Relaxed structures: TiZr2Al

In TiZr2Al, every Al atom was replaced by Si, Zn or Ge. Each began in the structure of TiZr2Al, and the atoms and the lattice relaxed within its symmetry.

TiZr2Al (R-3m), spin-polarized, relaxed in r2SCAN (VASP):
{"group": "R-3m", "cell": {"a": 4.845, "c": 11.821}, "sites": [["Al", "3a", 0, 0, 0], ["Ti", "3b", 0, 0, 0.5], ["Zr", "6c", 0, 0, 0.251]]}

TiZr2Ge (R-3m), spin-polarized, not the ground state, relaxed in r2SCAN (VASP):
{"group": "R-3m", "cell": {"a": 4.775, "c": 11.722}, "sites": [["Ge", "3a", 0, 0, 0], ["Ti", "3b", 0, 0, 0.5], ["Zr", "6c", 0, 0, 0.249]]}

TiZr2Zn (R-3m), held on the lattice of TiZr2Al, spin-polarized, relaxed in PBE (VASP):
{"group": "R-3m", "cell": {"a": 4.839, "c": 11.789}, "sites": [["Ti", "3b", 0, 0, 0.5], ["Zn", "3a", 0, 0, 0], ["Zr", "6c", 0, 0, 0.2509]]}
